Relaxed structures: Si2GeN4

Films of Si2GeN4 with (010) faces were cut to different thicknesses. Each has the bulk's composition, and bare surfaces. Indices refer to the conventional cell of the ordered crystal (P21/m). On the hexagonal axes of the simpler crystal in which Si and Ge aren't told apart, (010) is of the type {0001}. The in-plane lattice was held at the bulk's, and all atoms relaxed.

Si2GeN4 (P21/m), relaxed in LDA (Quantum ESPRESSO):
{"group": "P2_1/m", "cell": {"a": 7.691, "b": 2.946, "c": 7.721, "beta": 119.63}, "sites": [["Ge", "2e", 0.2325, 0.75, 0.8284], ["N", "2e", 0.0403, 0.25, 0.3372], ["N", "2e", 0.3048, 0.25, 0.9838], ["N", "2e", 0.3328, 0.75, 0.3036], ["N", "2e", 0.3369, 0.75, 0.6615], ["Si", "2e", 0.1783, 0.75, 0.4078], ["Si", "2e", 0.4076, 0.25, 0.2391]]}

The (010) surface of Si2GeN4 (P21/m), 4.4 Å film, relaxed in LDA (Quantum ESPRESSO):
21
Lattice="7.7215 0.001 0 -3.8031 6.6846 0 0 0 15.9501" pbc="T T F"
N 3.817 2.273 6.164
N -2.399 4.797 6.419
N 0.88 2.191 6.509
N 1.524 6.24 6.467
Ge 5.354 1.259 6.579
Si 3.977 3.945 6.648
Si 2.326 1.518 6.676
N 2.672 0.436 7.975
N 6.152 2.167 7.975
Si 0.132 2.692 7.975
N 2.904 4.234 7.975
N 0.093 4.433 7.975
Ge -1.554 5.253 7.975
Si 1.535 5.386 7.975
Si 2.326 1.518 9.274
Si 3.977 3.945 9.302
Ge 5.354 1.259 9.371
N 0.88 2.191 9.441
N -2.399 4.797 9.531
N 1.524 6.24 9.483
N 3.817 2.273 9.786

The (010) surface of Si2GeN4 (P21/m), 5.9 Å film, relaxed in LDA (Quantum ESPRESSO):
28
Lattice="7.7215 0.001 0 -3.8031 6.6846 0 0 0 17.4252" pbc="T T F"
N 3.816 2.261 6.257
N -2.408 4.634 6.369
N 1.379 6.328 6.449
N 1.008 2.252 6.481
Ge 5.359 1.325 6.671
Si 2.377 1.475 6.781
Si 3.922 3.912 6.75
Ge -1.557 5.203 7.817
Si 0.194 2.702 7.865
Si 1.495 5.432 7.87
N 2.491 0.339 8.022
N 6.325 2.033 8.006
N 0.095 4.423 7.984
N 2.913 4.42 8.01
N 1.006 2.265 9.415
N 3.823 2.262 9.441
N -2.407 4.652 9.419
N 1.428 6.346 9.403
Si 2.423 1.254 9.555
Ge 5.475 1.483 9.608
Si 3.725 3.983 9.561
Si 1.541 5.211 10.645
Si -0.003 2.774 10.675
Ge -1.441 5.36 10.754
N 2.91 4.434 10.945
N 2.539 0.358 10.976
N 6.326 2.052 11.056
N 0.102 4.424 11.168

The (010) surface of Si2GeN4 (P21/m), 7.4 Å film, relaxed in LDA (Quantum ESPRESSO):
35
Lattice="7.7215 0.001 0 -3.8031 6.6846 0 0 0 18.9003" pbc="T T F"
N 3.817 2.263 6.219
N -2.429 4.661 6.387
N 1.013 2.23 6.518
N 1.39 6.345 6.486
Ge 5.386 1.348 6.601
Si 2.389 1.448 6.745
Si 3.9 3.921 6.705
N 6.311 2.117 7.95
Si 0.225 2.716 7.921
Ge -1.57 5.166 7.872
Si 1.478 5.45 7.928
N 2.552 0.313 7.991
N 0.097 4.432 7.954
N 2.868 4.384 7.977
Si 2.404 1.238 9.45
Ge 5.49 1.475 9.45
N 0.951 2.179 9.45
N 3.816 2.265 9.45
Si 3.713 4 9.45
N -2.477 4.768 9.45
N 1.567 6.337 9.45
N 2.552 0.313 10.91
N 0.097 4.432 10.946
N 2.868 4.384 10.923
N 6.311 2.117 10.951
Si 0.225 2.716 10.979
Ge -1.57 5.166 11.028
Si 1.478 5.45 10.972
Si 2.389 1.448 12.155
Si 3.9 3.921 12.195
Ge 5.386 1.348 12.3
N 1.013 2.23 12.382
N 1.39 6.345 12.414
N -2.429 4.661 12.513
N 3.817 2.263 12.682
